Relaxed structures: Nb5Mo4

Films of Nb5Mo4 were cut with (100), (110) or (101) faces. Each has the bulk's composition, and bare surfaces. Indices refer to the conventional cell of the ordered crystal (I4/mmm). On the cubic axes of the simpler crystal in which Nb and Mo aren't told apart, (100) is of the type {100}, (110) is of the type {110} and (101) is of the type {310}. The in-plane lattice was held at the bulk's, and all atoms relaxed.

The (100) surface of Nb5Mo4 (I4/mmm), 14.4 Å film, relaxed in r2SCAN:
27
Lattice="9.7086 0 0 0 3.2162 0 0 0 25.9429" pbc="T T F"
Nb 0 0 6.401
Mo 2.953 0 6.685
Mo 6.756 0 6.685
Nb 4.854 1.608 8.011
Nb 1.627 1.608 8.146
Nb 8.082 1.608 8.146
Mo 3.226 0 9.747
Mo 6.483 0 9.747
Nb 0 0 9.831
Nb 4.854 1.608 11.27
Mo 1.641 1.608 11.354
Mo 8.068 1.608 11.354
Nb 0 0 12.971
Nb 3.192 0 12.971
Nb 6.517 0 12.971
Mo 1.641 1.608 14.589
Mo 8.068 1.608 14.589
Nb 4.854 1.608 14.673
Nb 0 0 16.112
Mo 3.226 0 16.196
Mo 6.483 0 16.196
Nb 1.627 1.608 17.797
Nb 8.082 1.608 17.797
Nb 4.854 1.608 17.932
Mo 2.953 0 19.258
Mo 6.756 0 19.258
Nb 0 0 19.542

The (100) surface of Nb5Mo4 (I4/mmm), 14.4 Å film, relaxed in PBEsol:
27
Lattice="9.6241 0 0 0 3.1936 0 0 0 25.9429" pbc="T T F"
Nb 0 0 6.463
Mo 2.957 0 6.743
Mo 6.667 0 6.743
Nb 4.812 1.597 8.051
Nb 1.61 1.597 8.184
Nb 8.014 1.597 8.184
Nb 0 0 9.839
Mo 3.198 0 9.772
Mo 6.426 0 9.772
Nb 4.812 1.597 11.296
Mo 1.623 1.597 11.371
Mo 8.001 1.597 11.371
Nb 0 0 12.971
Nb 3.171 0 12.971
Nb 6.453 0 12.971
Mo 1.623 1.597 14.572
Nb 4.812 1.597 14.647
Mo 8.001 1.597 14.572
Nb 0 0 16.104
Mo 3.198 0 16.171
Mo 6.426 0 16.171
Nb 1.61 1.597 17.759
Nb 8.014 1.597 17.759
Nb 4.812 1.597 17.892
Mo 2.957 0 19.2
Mo 6.667 0 19.2
Nb 0 0 19.48

The (101) surface of Nb5Mo4 (I4/mmm), 12.1 Å film, relaxed in r2SCAN:
36
Lattice="7.0508 0.0006 0 -0.3674 7.0412 0 0 0 24.1045" pbc="T T F"
Nb 4.252 2.657 6.636
Mo 1.883 0.581 6.69
Mo 6.202 5.131 6.69
Nb 6.359 0.657 7.441
Nb 1.505 2.929 7.417
Nb 3.837 5.386 7.417
Nb 1.082 5.665 8.441
Mo 3.709 0.927 8.482
Mo 5.951 3.29 8.482
Mo 1.155 1.169 9.536
Nb 3.404 3.462 9.498
Mo 5.576 5.828 9.536
Nb 5.595 1.382 10.538
Nb 0.728 3.7 10.523
Nb 3.027 6.122 10.523
Mo 2.966 1.621 11.534
Mo 5.22 3.996 11.534
Nb 0.356 6.355 11.53
Mo 0.406 1.872 12.571
Nb 2.649 4.179 12.575
Mo 4.835 6.539 12.571
Nb 4.827 2.111 13.566
Nb -0.022 4.412 13.582
Nb 2.276 6.834 13.582
Nb 7.018 0.031 14.606
Mo 2.217 2.324 14.569
Mo 4.479 4.707 14.569
Mo 4.471 0.204 15.623
Mo 6.713 2.566 15.623
Nb 1.922 4.869 15.663
Nb 1.866 0.564 16.688
Nb 4.063 2.836 16.664
Nb 6.218 5.149 16.688
Mo 1.489 2.912 17.415
Mo 3.853 5.403 17.415
Nb 6.17 0.836 17.469

The (101) surface of Nb5Mo4 (I4/mmm), 12.1 Å film, relaxed in PBEsol:
36
Lattice="6.9901 0 0 -0.3648 6.9806 0 0 0 24.1045" pbc="T T F"
Mo 1.853 0.572 6.733
Nb 4.195 2.652 6.672
Mo 6.151 5.1 6.733
Nb 6.297 0.658 7.473
Nb 1.488 2.923 7.452
Nb 3.784 5.342 7.452
Mo 3.677 0.922 8.515
Mo 5.897 3.261 8.515
Nb 1.078 5.612 8.472
Nb 3.368 3.438 9.519
Mo 1.139 1.159 9.55
Mo 5.527 5.782 9.55
Nb 5.544 1.373 10.549
Nb 0.723 3.674 10.536
Nb 2.995 6.067 10.536
Mo 2.943 1.609 11.544
Mo 5.172 3.958 11.544
Nb 0.356 6.296 11.534
Mo 0.4 1.853 12.561
Nb 2.621 4.147 12.57
Mo 4.796 6.485 12.561
Nb 4.789 2.09 13.556
Nb -0.017 4.376 13.569
Nb 2.254 6.769 13.569
Nb 6.965 0.024 14.586
Mo 2.203 2.303 14.554
Mo 4.44 4.66 14.554
Mo 4.436 0.201 15.589
Mo 6.656 2.54 15.589
Nb 1.9 4.831 15.632
Nb 4.036 2.804 16.632
Nb 1.854 0.54 16.652
Nb 6.183 5.101 16.652
Nb 6.137 0.81 17.433
Mo 1.489 2.89 17.371
Mo 3.817 5.343 17.371
